Relaxed structures: Sn2Ge5Si

In Sn2Ge5Si, one Si atom in 4 was replaced by Ga, As or Sb. All runs used one cell of 32 atoms, in which the atoms and the lattice relaxed.

Sn2Ge5Si (Pmm2), relaxed in r2SCAN+D3(BJ) (our DFT code):
{"group": "Pmm2", "cell": {"a": 4.122, "b": 4.14, "c": 11.73}, "sites": [["Ge", "1a", 0, 0, 0.4875], ["Ge", "1b", 0, 0.5, 0.371], ["Ge", "1c", 0.5, 0, 0.1365], ["Ge", "1d", 0.5, 0.5, 0.2528], ["Ge", "1d", 0.5, 0.5, 0.7584], ["Si", "1b", 0, 0.5, 0.8703], ["Sn", "1a", 0, 0, 0.0005], ["Sn", "1c", 0.5, 0, 0.6231]]}

Sn2Ge5Si (Pmm2), relaxed in HSE06 (our DFT code):
{"group": "Pmm2", "cell": {"a": 4.14, "b": 4.151, "c": 11.767}, "sites": [["Ge", "1a", 0, 0, 0.4882], ["Ge", "1b", 0, 0.5, 0.3709], ["Ge", "1c", 0.5, 0, 0.1357], ["Ge", "1d", 0.5, 0.5, 0.2529], ["Ge", "1d", 0.5, 0.5, 0.7583], ["Si", "1b", 0, 0.5, 0.8706], ["Sn", "1a", 0, 0, 0.0006], ["Sn", "1c", 0.5, 0, 0.6229]]}

Sn2Ge5Si (Pmm2), relaxed in LDA (CP2K):
{"group": "Pmm2", "cell": {"a": 4.077, "b": 4.094, "c": 11.575}, "sites": [["Ge", "1a", 0, 0, 0.4881], ["Ge", "1b", 0, 0.5, 0.3711], ["Ge", "1c", 0.5, 0, 0.136], ["Ge", "1d", 0.5, 0.5, 0.2527], ["Ge", "1d", 0.5, 0.5, 0.7577], ["Si", "1b", 0, 0.5, 0.8706], ["Sn", "1a", 0, 0, 0.0007], ["Sn", "1c", 0.5, 0, 0.6231]]}

Ga substituting for Si in Sn2Ge5Si (Pmm2), 1 in 4, relaxed in r2SCAN (our DFT code):
{"group": "Fmm2", "cell": {"a": 8.246, "b": 16.631, "c": 23.702}, "sites": [["Ga", "4a", 0, 0, 0.8176], ["Ge", "4a", 0, 0, 0.0647], ["Ge", "4a", 0, 0, 0.5643], ["Ge", "8b", 0.25, 0.25, 0.0069], ["Ge", "8c", 0, 0.1238, 0.3704], ["Ge", "8c", 0, 0.125, 0.6233], ["Ge", "8c", 0, 0.1255, 0.123], ["Ge", "8c", 0, 0.1278, 0.8702], ["Ge", "8c", 0, 0.2499, 0.065], ["Ge", "8d", 0.2494, 0, 0.0054], ["Ge", "16e", 0.249, 0.1249, 0.1817], ["Si", "4a", 0, 0, 0.3153], ["Si", "8c", 0, 0.2483, 0.3155], ["Sn", "8b", 0.25, 0.25, 0.2493], ["Sn", "8d", 0.2483, 0, 0.7483], ["Sn", "16e", 0.2486, 0.1262, 0.9392]]}

Ga substituting for Si in Sn2Ge5Si (Pmm2), 1 in 4, relaxed in PBEsol (our DFT code):
{"group": "Fmm2", "cell": {"a": 8.235, "b": 16.622, "c": 23.658}, "sites": [["Ga", "4a", 0, 0, 0.6824], ["Ge", "4a", 0, 0, 0.4353], ["Ge", "4a", 0, 0, 0.9357], ["Ge", "8b", 0.25, 0.25, 0.4931], ["Ge", "8c", 0, 0.1237, 0.1297], ["Ge", "8c", 0, 0.1249, 0.8767], ["Ge", "8c", 0, 0.1255, 0.377], ["Ge", "8c", 0, 0.1278, 0.63], ["Ge", "8c", 0, 0.25, 0.4349], ["Ge", "8d", 0.2493, 0, 0.4947], ["Ge", "16e", 0.249, 0.1249, 0.3182], ["Si", "4a", 0, 0, 0.1848], ["Si", "8c", 0, 0.2481, 0.1844], ["Sn", "8b", 0.25, 0.25, 0.2507], ["Sn", "8d", 0.2482, 0, 0.7516], ["Sn", "16e", 0.2485, 0.1263, 0.5608]]}

Ga substituting for Si in Sn2Ge5Si (Pmm2), 1 in 4, relaxed in r2SCAN+D3(BJ) (our DFT code):
{"group": "Fmm2", "cell": {"a": 8.204, "b": 16.562, "c": 23.605}, "sites": [["Ga", "4a", 0, 0, 0.8176], ["Ge", "4a", 0, 0, 0.0648], ["Ge", "4a", 0, 0, 0.5643], ["Ge", "8b", 0.25, 0.25, 0.0069], ["Ge", "8c", 0, 0.1238, 0.3704], ["Ge", "8c", 0, 0.125, 0.6232], ["Ge", "8c", 0, 0.1255, 0.123], ["Ge", "8c", 0, 0.1277, 0.8702], ["Ge", "8c", 0, 0.2499, 0.065], ["Ge", "8d", 0.2493, 0, 0.0055], ["Ge", "16e", 0.249, 0.125, 0.1817], ["Si", "4a", 0, 0, 0.3152], ["Si", "8c", 0, 0.2483, 0.3156], ["Sn", "8b", 0.25, 0.25, 0.2493], ["Sn", "8d", 0.2482, 0, 0.7481], ["Sn", "16e", 0.2485, 0.1262, 0.9392]]}

Ga substituting for Si in Sn2Ge5Si (Pmm2), 1 in 4, relaxed in HSE06 (our DFT code):
{"group": "Fmm2", "cell": {"a": 8.256, "b": 16.61, "c": 23.769}, "sites": [["Ga", "4a", 0, 0, 0.6825], ["Ge", "4a", 0, 0, 0.4355], ["Ge", "4a", 0, 0, 0.9359], ["Ge", "8b", 0.25, 0.25, 0.4932], ["Ge", "8c", 0, 0.1237, 0.1295], ["Ge", "8c", 0, 0.125, 0.8765], ["Ge", "8c", 0, 0.1255, 0.3769], ["Ge", "8c", 0, 0.1282, 0.6295], ["Ge", "8c", 0, 0.25, 0.4352], ["Ge", "8d", 0.2494, 0, 0.4947], ["Ge", "16e", 0.2489, 0.1249, 0.3181], ["Si", "4a", 0, 0, 0.1851], ["Si", "8c", 0, 0.2481, 0.1846], ["Sn", "8b", 0.25, 0.25, 0.2504], ["Sn", "8d", 0.2486, 0, 0.7515], ["Sn", "16e", 0.2487, 0.1263, 0.5611]]}

Ga substituting for Si in Sn2Ge5Si (Pmm2), 1 in 4, relaxed in LDA (CP2K):
{"group": "Fmm2", "cell": {"a": 8.119, "b": 16.376, "c": 23.285}, "sites": [["Ga", "4a", 0, 0, 0.8175], ["Ge", "4a", 0, 0, 0.0645], ["Ge", "4a", 0, 0, 0.5642], ["Ge", "8b", 0.25, 0.25, 0.0067], ["Ge", "8c", 0, 0.124, 0.3708], ["Ge", "8c", 0, 0.1249, 0.6233], ["Ge", "8c", 0, 0.1254, 0.123], ["Ge", "8c", 0, 0.1275, 0.8705], ["Ge", "8c", 0, 0.2499, 0.065], ["Ge", "8d", 0.2494, 0, 0.0051], ["Ge", "16e", 0.2489, 0.1249, 0.1819], ["Si", "4a", 0, 0, 0.3151], ["Si", "8c", 0, 0.2484, 0.3153], ["Sn", "8b", 0.25, 0.25, 0.2492], ["Sn", "8d", 0.2481, 0, 0.7482], ["Sn", "16e", 0.2486, 0.1263, 0.9392]]}

As substituting for Si in Sn2Ge5Si (Pmm2), 1 in 4, relaxed in r2SCAN (our DFT code):
{"group": "Fmm2", "cell": {"a": 8.339, "b": 16.719, "c": 23.574}, "sites": [["As", "4a", 0, 0, 0.8156], ["Ge", "4a", 0, 0, 0.0651], ["Ge", "4a", 0, 0, 0.5639], ["Ge", "8b", 0.25, 0.25, 0.0064], ["Ge", "8c", 0, 0.1245, 0.3708], ["Ge", "8c", 0, 0.1248, 0.6228], ["Ge", "8c", 0, 0.1251, 0.1237], ["Ge", "8c", 0, 0.1312, 0.8725], ["Ge", "8c", 0, 0.2498, 0.0645], ["Ge", "8d", 0.2487, 0, 0.0061], ["Ge", "16e", 0.2486, 0.1261, 0.6814], ["Si", "4a", 0, 0, 0.3162], ["Si", "8c", 0, 0.2476, 0.3146], ["Sn", "8b", 0.25, 0.25, 0.2498], ["Sn", "8d", 0.2434, 0, 0.2475], ["Sn", "16e", 0.2485, 0.1252, 0.4391]]}

As substituting for Si in Sn2Ge5Si (Pmm2), 1 in 4, relaxed in PBEsol (our DFT code):
{"group": "Fmm2", "cell": {"a": 8.346, "b": 16.655, "c": 23.544}, "sites": [["As", "4a", 0, 0, 0.8146], ["Ge", "4a", 0, 0, 0.0651], ["Ge", "4a", 0, 0, 0.5642], ["Ge", "8b", 0.25, 0.25, 0.0063], ["Ge", "8c", 0, 0.1249, 0.6229], ["Ge", "8c", 0, 0.1249, 0.371], ["Ge", "8c", 0, 0.1251, 0.1237], ["Ge", "8c", 0, 0.1298, 0.8727], ["Ge", "8c", 0, 0.2498, 0.0643], ["Ge", "8d", 0.2491, 0, 0.0067], ["Ge", "16e", 0.2489, 0.1264, 0.6812], ["Si", "4a", 0, 0, 0.3161], ["Si", "8c", 0, 0.2484, 0.3146], ["Sn", "8b", 0.25, 0.25, 0.2501], ["Sn", "8d", 0.2421, 0, 0.2472], ["Sn", "16e", 0.2482, 0.1248, 0.4391]]}

As substituting for Si in Sn2Ge5Si (Pmm2), 1 in 4, relaxed in r2SCAN+D3(BJ) (our DFT code):
{"group": "Fmm2", "cell": {"a": 8.299, "b": 16.65, "c": 23.453}, "sites": [["As", "4a", 0, 0, 0.8157], ["Ge", "4a", 0, 0, 0.0652], ["Ge", "4a", 0, 0, 0.5639], ["Ge", "8b", 0.25, 0.25, 0.0064], ["Ge", "8c", 0, 0.1244, 0.3708], ["Ge", "8c", 0, 0.1247, 0.6227], ["Ge", "8c", 0, 0.1251, 0.1237], ["Ge", "8c", 0, 0.1313, 0.8724], ["Ge", "8c", 0, 0.2497, 0.0645], ["Ge", "8d", 0.2485, 0, 0.0061], ["Ge", "16e", 0.2485, 0.126, 0.6814], ["Si", "4a", 0, 0, 0.3163], ["Si", "8c", 0, 0.2475, 0.3147], ["Sn", "8b", 0.25, 0.25, 0.2497], ["Sn", "8d", 0.2435, 0, 0.2475], ["Sn", "16e", 0.2486, 0.1252, 0.439]]}

As substituting for Si in Sn2Ge5Si (Pmm2), 1 in 4, relaxed in HSE06 (our DFT code):
{"group": "Fmm2", "cell": {"a": 8.326, "b": 16.75, "c": 23.599}, "sites": [["As", "4a", 0, 0, 0.8156], ["Ge", "4a", 0, 0, 0.065], ["Ge", "4a", 0, 0, 0.5639], ["Ge", "8b", 0.25, 0.25, 0.0061], ["Ge", "8c", 0, 0.1246, 0.3708], ["Ge", "8c", 0, 0.1247, 0.6228], ["Ge", "8c", 0, 0.1249, 0.1237], ["Ge", "8c", 0, 0.1312, 0.8722], ["Ge", "8c", 0, 0.2498, 0.0646], ["Ge", "8d", 0.2487, 0, 0.0057], ["Ge", "16e", 0.2487, 0.126, 0.6818], ["Si", "4a", 0, 0, 0.3162], ["Si", "8c", 0, 0.2476, 0.3146], ["Sn", "8b", 0.25, 0.25, 0.2499], ["Sn", "8d", 0.2437, 0, 0.2477], ["Sn", "16e", 0.2486, 0.1254, 0.4389]]}

As substituting for Si in Sn2Ge5Si (Pmm2), 1 in 4, relaxed in LDA (CP2K):
{"group": "Fmm2", "cell": {"a": 8.217, "b": 16.453, "c": 23.142}, "sites": [["As", "4a", 0, 0, 0.6846], ["Ge", "4a", 0, 0, 0.4349], ["Ge", "4a", 0, 0, 0.936], ["Ge", "8b", 0.25, 0.25, 0.4939], ["Ge", "8c", 0, 0.1246, 0.1289], ["Ge", "8c", 0, 0.1248, 0.8772], ["Ge", "8c", 0, 0.1251, 0.3763], ["Ge", "8c", 0, 0.1308, 0.627], ["Ge", "8c", 0, 0.2498, 0.4356], ["Ge", "8d", 0.2488, 0, 0.4939], ["Ge", "16e", 0.2487, 0.1261, 0.8185], ["Si", "4a", 0, 0, 0.1842], ["Si", "8c", 0, 0.248, 0.1856], ["Sn", "8b", 0.25, 0.25, 0.2503], ["Sn", "8d", 0.2432, 0, 0.2527], ["Sn", "16e", 0.2483, 0.1251, 0.0609]]}

Sb substituting for Si in Sn2Ge5Si (Pmm2), 1 in 4, relaxed in r2SCAN (our DFT code):
{"group": "Fmm2", "cell": {"a": 8.396, "b": 16.768, "c": 23.672}, "sites": [["Ge", "4a", 0, 0, 0.0649], ["Ge", "4a", 0, 0, 0.5637], ["Ge", "8b", 0.25, 0.25, 0.0074], ["Ge", "8c", 0, 0.1237, 0.3707], ["Ge", "8c", 0, 0.1248, 0.6226], ["Ge", "8c", 0, 0.1257, 0.1229], ["Ge", "8c", 0, 0.1377, 0.876], ["Ge", "8c", 0, 0.2497, 0.0646], ["Ge", "8d", 0.2485, 0, 0.0063], ["Ge", "16e", 0.2499, 0.1272, 0.6804], ["Sb", "4a", 0, 0, 0.8164], ["Si", "4a", 0, 0, 0.3155], ["Si", "8c", 0, 0.2459, 0.3143], ["Sn", "8b", 0.25, 0.25, 0.2498], ["Sn", "8d", 0.234, 0, 0.2444], ["Sn", "16e", 0.246, 0.1259, 0.44]]}

Sb substituting for Si in Sn2Ge5Si (Pmm2), 1 in 4, relaxed in PBEsol (our DFT code):
{"group": "Fmm2", "cell": {"a": 8.388, "b": 16.736, "c": 23.607}, "sites": [["Ge", "4a", 0, 0, 0.0651], ["Ge", "4a", 0, 0, 0.5637], ["Ge", "8b", 0.25, 0.25, 0.0074], ["Ge", "8c", 0, 0.1238, 0.3706], ["Ge", "8c", 0, 0.1248, 0.6225], ["Ge", "8c", 0, 0.1257, 0.123], ["Ge", "8c", 0, 0.1374, 0.8761], ["Ge", "8c", 0, 0.2496, 0.0646], ["Ge", "8d", 0.2484, 0, 0.0065], ["Ge", "16e", 0.2498, 0.1274, 0.6803], ["Sb", "4a", 0, 0, 0.8162], ["Si", "4a", 0, 0, 0.3156], ["Si", "8c", 0, 0.2461, 0.3142], ["Sn", "8b", 0.25, 0.25, 0.25], ["Sn", "8d", 0.2334, 0, 0.2443], ["Sn", "16e", 0.2457, 0.1258, 0.44]]}

Sb substituting for Si in Sn2Ge5Si (Pmm2), 1 in 4, relaxed in r2SCAN+D3(BJ) (our DFT code):
{"group": "Fmm2", "cell": {"a": 8.36, "b": 16.695, "c": 23.553}, "sites": [["Ge", "4a", 0, 0, 0.0649], ["Ge", "4a", 0, 0, 0.5636], ["Ge", "8b", 0.25, 0.25, 0.0075], ["Ge", "8c", 0, 0.1236, 0.3706], ["Ge", "8c", 0, 0.1247, 0.6225], ["Ge", "8c", 0, 0.1257, 0.123], ["Ge", "8c", 0, 0.1379, 0.876], ["Ge", "8c", 0, 0.2496, 0.0646], ["Ge", "8d", 0.2483, 0, 0.0063], ["Ge", "16e", 0.2498, 0.1272, 0.6803], ["Sb", "4a", 0, 0, 0.8166], ["Si", "4a", 0, 0, 0.3156], ["Si", "8c", 0, 0.2458, 0.3142], ["Sn", "8b", 0.25, 0.25, 0.2498], ["Sn", "8d", 0.2342, 0, 0.2444], ["Sn", "16e", 0.2459, 0.126, 0.44]]}

Sb substituting for Si in Sn2Ge5Si (Pmm2), 1 in 4, relaxed in HSE06 (our DFT code):
{"group": "Fmm2", "cell": {"a": 8.387, "b": 16.783, "c": 23.718}, "sites": [["Ge", "4a", 0, 0, 0.0649], ["Ge", "4a", 0, 0, 0.5638], ["Ge", "8b", 0.25, 0.25, 0.0071], ["Ge", "8c", 0, 0.1239, 0.3706], ["Ge", "8c", 0, 0.1247, 0.6227], ["Ge", "8c", 0, 0.1257, 0.123], ["Ge", "8c", 0, 0.1372, 0.8758], ["Ge", "8c", 0, 0.2498, 0.0646], ["Ge", "8d", 0.2486, 0, 0.0059], ["Ge", "16e", 0.2499, 0.127, 0.1807], ["Sb", "4a", 0, 0, 0.8161], ["Si", "4a", 0, 0, 0.3156], ["Si", "8c", 0, 0.2461, 0.3142], ["Sn", "8b", 0.25, 0.25, 0.2499], ["Sn", "8d", 0.2339, 0, 0.2446], ["Sn", "16e", 0.2459, 0.126, 0.4399]]}

Sb substituting for Si in Sn2Ge5Si (Pmm2), 1 in 4, relaxed in LDA (CP2K):
{"group": "Fmm2", "cell": {"a": 8.273, "b": 16.506, "c": 23.226}, "sites": [["Ge", "4a", 0, 0, 0.0649], ["Ge", "4a", 0, 0, 0.5637], ["Ge", "8b", 0.25, 0.25, 0.0073], ["Ge", "8c", 0, 0.1239, 0.371], ["Ge", "8c", 0, 0.1248, 0.6226], ["Ge", "8c", 0, 0.1257, 0.1229], ["Ge", "8c", 0, 0.1376, 0.8765], ["Ge", "8c", 0, 0.2497, 0.0646], ["Ge", "8d", 0.2485, 0, 0.0062], ["Ge", "16e", 0.2499, 0.1272, 0.6804], ["Sb", "4a", 0, 0, 0.8161], ["Si", "4a", 0, 0, 0.3153], ["Si", "8c", 0, 0.2461, 0.3139], ["Sn", "8b", 0.25, 0.25, 0.2497], ["Sn", "8d", 0.234, 0, 0.2443], ["Sn", "16e", 0.2458, 0.1259, 0.4401]]}
